Relaxed structures: La3AuGa2

Biaxial strain was applied to La3AuGa2 in the (001) plane. Positive strain is tensile. The atoms and the rest of the lattice relaxed, so that the only stress is the imposed one.

La3AuGa2 (P4/mmm), relaxed in LDA (VASP):
{"group": "P4/mmm", "cell": {"a": 3.689, "c": 10.902}, "sites": [["Au", "1d", 0.5, 0.5, 0.5], ["Ga", "2h", 0.5, 0.5, 0.164], ["La", "1a", 0, 0, 0], ["La", "2g", 0, 0, 0.33]]}

La3AuGa2 (P4/mmm), relaxed in optPBE-vdW (VASP):
{"group": "P4/mmm", "cell": {"a": 3.78, "c": 11.406}, "sites": [["Au", "1d", 0.5, 0.5, 0.5], ["Ga", "2h", 0.5, 0.5, 0.1661], ["La", "1a", 0, 0, 0], ["La", "2g", 0, 0, 0.3308]]}

La3AuGa2 (P4/mmm), relaxed in r2SCAN+rVV10 (our DFT code):
{"group": "P4/mmm", "cell": {"a": 3.68, "c": 11.699}, "sites": [["Au", "1d", 0.5, 0.5, 0.5], ["Ga", "2h", 0.5, 0.5, 0.1699], ["La", "1a", 0, 0, 0], ["La", "2g", 0, 0, 0.3336]]}

La3AuGa2 (P4/mmm), relaxed in HSE06 (our DFT code):
{"group": "P4/mmm", "cell": {"a": 3.748, "c": 11.522}, "sites": [["Au", "1d", 0.5, 0.5, 0.5], ["Ga", "2h", 0.5, 0.5, 0.1678], ["La", "1a", 0, 0, 0], ["La", "2g", 0, 0, 0.3306]]}

La3AuGa2 (P4/mmm), -0.75% biaxial strain in the (001) plane, relaxed in r2SCAN (our DFT code):
{"group": "P4/mmm", "cell": {"a": 3.672, "c": 11.898}, "sites": [["Au", "1d", 0.5, 0.5, 0.5], ["Ga", "2h", 0.5, 0.5, 0.1707], ["La", "1a", 0, 0, 0], ["La", "2g", 0, 0, 0.3338]]}

La3AuGa2 (P4/mmm), -0.75% biaxial strain in the (001) plane, relaxed in PBEsol (our DFT code):
{"group": "P4/mmm", "cell": {"a": 3.691, "c": 11.19}, "sites": [["Au", "1d", 0.5, 0.5, 0.5], ["Ga", "2h", 0.5, 0.5, 0.1653], ["La", "1a", 0, 0, 0], ["La", "2g", 0, 0, 0.331]]}

La3AuGa2 (P4/mmm), -0.75% biaxial strain in the (001) plane, relaxed in LDA (VASP):
{"group": "P4/mmm", "cell": {"a": 3.662, "c": 11.03}, "sites": [["Au", "1d", 0.5, 0.5, 0.5], ["Ga", "2h", 0.5, 0.5, 0.1648], ["La", "1a", 0, 0, 0], ["La", "2g", 0, 0, 0.3304]]}

La3AuGa2 (P4/mmm), -0.75% biaxial strain in the (001) plane, relaxed in optPBE-vdW (VASP):
{"group": "P4/mmm", "cell": {"a": 3.752, "c": 11.566}, "sites": [["Au", "1d", 0.5, 0.5, 0.5], ["Ga", "2h", 0.5, 0.5, 0.1675], ["La", "1a", 0, 0, 0], ["La", "2g", 0, 0, 0.3316]]}

La3AuGa2 (P4/mmm), -0.75% biaxial strain in the (001) plane, relaxed in r2SCAN+rVV10 (our DFT code):
{"group": "P4/mmm", "cell": {"a": 3.653, "c": 11.826}, "sites": [["Au", "1d", 0.5, 0.5, 0.5], ["Ga", "2h", 0.5, 0.5, 0.1705], ["La", "1a", 0, 0, 0], ["La", "2g", 0, 0, 0.3339]]}

La3AuGa2 (P4/mmm), -0.75% biaxial strain in the (001) plane, relaxed in HSE06 (our DFT code):
{"group": "P4/mmm", "cell": {"a": 3.72, "c": 11.699}, "sites": [["Au", "1d", 0.5, 0.5, 0.5], ["Ga", "2h", 0.5, 0.5, 0.1695], ["La", "1a", 0, 0, 0], ["La", "2g", 0, 0, 0.3323]]}

La3AuGa2 (P4/mmm), -1.5% biaxial strain in the (001) plane, relaxed in r2SCAN (our DFT code):
{"group": "P4/mmm", "cell": {"a": 3.644, "c": 12.007}, "sites": [["Au", "1d", 0.5, 0.5, 0.5], ["Ga", "2h", 0.5, 0.5, 0.1709], ["La", "1a", 0, 0, 0], ["La", "2g", 0, 0, 0.3338]]}

La3AuGa2 (P4/mmm), -1.5% biaxial strain in the (001) plane, relaxed in PBEsol (our DFT code):
{"group": "P4/mmm", "cell": {"a": 3.663, "c": 11.343}, "sites": [["Au", "1d", 0.5, 0.5, 0.5], ["Ga", "2h", 0.5, 0.5, 0.1663], ["La", "1a", 0, 0, 0], ["La", "2g", 0, 0, 0.3316]]}

La3AuGa2 (P4/mmm), -1.5% biaxial strain in the (001) plane, relaxed in LDA (VASP):
{"group": "P4/mmm", "cell": {"a": 3.634, "c": 11.18}, "sites": [["Au", "1d", 0.5, 0.5, 0.5], ["Ga", "2h", 0.5, 0.5, 0.1658], ["La", "1a", 0, 0, 0], ["La", "2g", 0, 0, 0.331]]}

La3AuGa2 (P4/mmm), -1.5% biaxial strain in the (001) plane, relaxed in optPBE-vdW (VASP):
{"group": "P4/mmm", "cell": {"a": 3.723, "c": 11.726}, "sites": [["Au", "1d", 0.5, 0.5, 0.5], ["Ga", "2h", 0.5, 0.5, 0.1688], ["La", "1a", 0, 0, 0], ["La", "2g", 0, 0, 0.3323]]}

La3AuGa2 (P4/mmm), -1.5% biaxial strain in the (001) plane, relaxed in r2SCAN+rVV10 (our DFT code):
{"group": "P4/mmm", "cell": {"a": 3.626, "c": 11.943}, "sites": [["Au", "1d", 0.5, 0.5, 0.5], ["Ga", "2h", 0.5, 0.5, 0.1707], ["La", "1a", 0, 0, 0], ["La", "2g", 0, 0, 0.3339]]}

La3AuGa2 (P4/mmm), -1.5% biaxial strain in the (001) plane, relaxed in HSE06 (our DFT code):
{"group": "P4/mmm", "cell": {"a": 3.692, "c": 11.855}, "sites": [["Au", "1d", 0.5, 0.5, 0.5], ["Ga", "2h", 0.5, 0.5, 0.1707], ["La", "1a", 0, 0, 0], ["La", "2g", 0, 0, 0.3333]]}

La3AuGa2 (P4/mmm), -2.25% biaxial strain in the (001) plane, relaxed in r2SCAN (our DFT code):
{"group": "P4/mmm", "cell": {"a": 3.616, "c": 12.111}, "sites": [["Au", "1d", 0.5, 0.5, 0.5], ["Ga", "2h", 0.5, 0.5, 0.1708], ["La", "1a", 0, 0, 0], ["La", "2g", 0, 0, 0.3336]]}

La3AuGa2 (P4/mmm), -2.25% biaxial strain in the (001) plane, relaxed in PBEsol (our DFT code):
{"group": "P4/mmm", "cell": {"a": 3.636, "c": 11.524}, "sites": [["Au", "1d", 0.5, 0.5, 0.5], ["Ga", "2h", 0.5, 0.5, 0.1679], ["La", "1a", 0, 0, 0], ["La", "2g", 0, 0, 0.3325]]}

La3AuGa2 (P4/mmm), -2.25% biaxial strain in the (001) plane, relaxed in LDA (VASP):
{"group": "P4/mmm", "cell": {"a": 3.606, "c": 11.354}, "sites": [["Au", "1d", 0.5, 0.5, 0.5], ["Ga", "2h", 0.5, 0.5, 0.1671], ["La", "1a", 0, 0, 0], ["La", "2g", 0, 0, 0.3318]]}

La3AuGa2 (P4/mmm), -2.25% biaxial strain in the (001) plane, relaxed in optPBE-vdW (VASP):
{"group": "P4/mmm", "cell": {"a": 3.695, "c": 11.878}, "sites": [["Au", "1d", 0.5, 0.5, 0.5], ["Ga", "2h", 0.5, 0.5, 0.1697], ["La", "1a", 0, 0, 0], ["La", "2g", 0, 0, 0.3329]]}

La3AuGa2 (P4/mmm), -2.25% biaxial strain in the (001) plane, relaxed in r2SCAN+rVV10 (our DFT code):
{"group": "P4/mmm", "cell": {"a": 3.598, "c": 12.053}, "sites": [["Au", "1d", 0.5, 0.5, 0.5], ["Ga", "2h", 0.5, 0.5, 0.1707], ["La", "1a", 0, 0, 0], ["La", "2g", 0, 0, 0.3338]]}

La3AuGa2 (P4/mmm), -2.25% biaxial strain in the (001) plane, relaxed in HSE06 (our DFT code):
{"group": "P4/mmm", "cell": {"a": 3.664, "c": 11.967}, "sites": [["Au", "1d", 0.5, 0.5, 0.5], ["Ga", "2h", 0.5, 0.5, 0.1709], ["La", "1a", 0, 0, 0], ["La", "2g", 0, 0, 0.3335]]}

La3AuGa2 (P4/mmm), -2.25% biaxial strain in the (001) plane, other dimensions held, relaxed in r2SCAN (our DFT code):
{"group": "P4/mmm", "cell": {"a": 3.616, "c": 11.777}, "sites": [["Au", "1d", 0.5, 0.5, 0.5], ["Ga", "2h", 0.5, 0.5, 0.17], ["La", "1a", 0, 0, 0], ["La", "2g", 0, 0, 0.3328]]}

La3AuGa2 (P4/mmm), -2.25% biaxial strain in the (001) plane, other dimensions held, relaxed in PBEsol (our DFT code):
{"group": "P4/mmm", "cell": {"a": 3.636, "c": 11.061}, "sites": [["Au", "1d", 0.5, 0.5, 0.5], ["Ga", "2h", 0.5, 0.5, 0.1647], ["La", "1a", 0, 0, 0], ["La", "2g", 0, 0, 0.3299]]}

La3AuGa2 (P4/mmm), -2.25% biaxial strain in the (001) plane, other dimensions held, relaxed in LDA (VASP):
{"group": "P4/mmm", "cell": {"a": 3.606, "c": 10.902}, "sites": [["Au", "1d", 0.5, 0.5, 0.5], ["Ga", "2h", 0.5, 0.5, 0.1643], ["La", "1a", 0, 0, 0], ["La", "2g", 0, 0, 0.3293]]}

La3AuGa2 (P4/mmm), -2.25% biaxial strain in the (001) plane, other dimensions held, relaxed in optPBE-vdW (VASP):
{"group": "P4/mmm", "cell": {"a": 3.695, "c": 11.407}, "sites": [["Au", "1d", 0.5, 0.5, 0.5], ["Ga", "2h", 0.5, 0.5, 0.1665], ["La", "1a", 0, 0, 0], ["La", "2g", 0, 0, 0.3304]]}

La3AuGa2 (P4/mmm), -2.25% biaxial strain in the (001) plane, other dimensions held, relaxed in r2SCAN+rVV10 (our DFT code):
{"group": "P4/mmm", "cell": {"a": 3.598, "c": 11.695}, "sites": [["Au", "1d", 0.5, 0.5, 0.5], ["Ga", "2h", 0.5, 0.5, 0.1697], ["La", "1a", 0, 0, 0], ["La", "2g", 0, 0, 0.3328]]}

La3AuGa2 (P4/mmm), -2.25% biaxial strain in the (001) plane, other dimensions held, relaxed in HSE06 (our DFT code):
{"group": "P4/mmm", "cell": {"a": 3.664, "c": 11.524}, "sites": [["Au", "1d", 0.5, 0.5, 0.5], ["Ga", "2h", 0.5, 0.5, 0.1682], ["La", "1a", 0, 0, 0], ["La", "2g", 0, 0, 0.3306]]}
